Relaxed structures: Hf5NbFe4

Films of Hf5NbFe4 with (101) faces were cut to different thicknesses. Each has the bulk's composition, and bare surfaces. Indices refer to the conventional cell of the ordered crystal (P4/mmm). On the cubic axes of the simpler crystal in which Fe and Nb aren't told apart, (101) is of the type {510}. The in-plane lattice was held at the bulk's, and all atoms relaxed.

Hf5NbFe4 (P4/mmm), relaxed in PBEsol:
{"group": "P4/mmm", "cell": {"a": 3.11, "c": 16.309}, "sites": [["Fe", "2h", 0.5, 0.5, 0.0949], ["Fe", "2h", 0.5, 0.5, 0.2847], ["Hf", "1a", 0, 0, 0], ["Hf", "2g", 0, 0, 0.1897], ["Hf", "2g", 0, 0, 0.379], ["Nb", "1d", 0.5, 0.5, 0.5]]}

The (101) surface of Hf5NbFe4 (P4/mmm), 6.1 Å film, relaxed in PBEsol:
20
Lattice="16.6026 0 0 0 3.1101 0 0 0 18.5303" pbc="T T F"
Hf 9.935 0 6.436
Fe 1.377 1.555 6.971
Nb 7.323 1.555 7.2
Hf 12.978 0 7.255
Fe 5.103 1.555 7.495
Hf 16.221 0 7.786
Fe 11.091 1.555 8.07
Hf 2.774 0 8.322
Fe 14.112 1.555 8.885
Hf 9.011 0 9.22
Hf 5.844 0 9.31
Fe 0.743 1.555 9.645
Hf 12.081 0 10.208
Fe 3.764 1.555 10.46
Hf 15.237 0 10.745
Fe 9.751 1.555 11.035
Hf 1.877 0 11.275
Nb 7.532 1.555 11.33
Fe 13.478 1.555 11.559
Hf 4.92 0 12.094

The (101) surface of Hf5NbFe4 (P4/mmm), 9.2 Å film, spin-polarized, relaxed in PBEsol (doubtful):
30
Lattice="16.6026 0 0 0 3.1101 0 0 0 21.5854" pbc="T T F"
Hf 9.989 0 6.566
Fe 1.272 1.555 6.863
Fe 4.595 1.555 7.176
Hf 12.967 0 7.308
Nb 7.786 1.555 7.534
Hf 16.124 0 7.724
Hf 2.591 0 8.299
Fe 11.155 1.555 8.31
Hf 5.662 0 8.884
Fe 14.162 1.555 8.947
Hf 9.286 0 9.578
Fe 0.662 1.555 9.575
Fe 3.798 1.555 10.18
Hf 12.341 0 10.268
Hf 15.437 0 10.793
Nb 7.136 1.555 10.793
Hf 1.931 0 11.317
Fe 10.474 1.555 11.405
Hf 4.986 0 12.008
Fe 13.61 1.555 12.01
Fe 0.111 1.555 12.638
Hf 8.611 0 12.702
Hf 11.681 0 13.286
Fe 3.117 1.555 13.275
Hf 14.751 0 13.861
Nb 6.486 1.555 14.052
Hf 1.306 0 14.277
Fe 9.677 1.555 14.409
Fe 13 1.555 14.722
Hf 4.283 0 15.019

The (101) surface of Hf5NbFe4 (P4/mmm), 12.2 Å film, relaxed in PBEsol:
40
Lattice="16.6026 0 0 0 3.1101 0 0 0 24.6404" pbc="T T F"
Hf 9.976 0 6.585
Fe 1.179 1.555 6.854
Hf 12.915 0 7.31
Fe 4.408 1.555 7.446
Nb 7.882 1.555 7.63
Hf 16.064 0 7.688
Hf 2.53 0 8.286
Fe 11.142 1.555 8.363
Hf 5.62 0 8.878
Fe 14.125 1.555 8.935
Hf 9.329 0 9.631
Fe 0.602 1.555 9.557
Fe 3.726 1.555 10.162
Hf 12.369 0 10.288
Hf 15.423 0 10.772
Nb 7.136 1.555 10.875
Hf 1.866 0 11.309
Fe 10.575 1.555 11.465
Hf 4.86 0 11.92
Fe 13.628 1.555 12.057
Fe 0.061 1.555 12.583
Hf 8.829 0 12.721
Fe 3.115 1.555 13.175
Hf 11.824 0 13.332
Nb 6.553 1.555 13.765
Hf 14.869 0 13.868
Hf 1.321 0 14.352
Fe 9.963 1.555 14.478
Hf 4.361 0 15.01
Fe 13.088 1.555 15.084
Fe 16.167 1.555 15.705
Hf 8.07 0 15.762
Fe 2.547 1.555 16.277
Hf 11.16 0 16.354
Hf 14.229 0 16.953
Nb 5.807 1.555 17.011
Fe 9.281 1.555 17.194
Hf 0.775 0 17.33
Fe 12.511 1.555 17.787
Hf 3.714 0 18.056
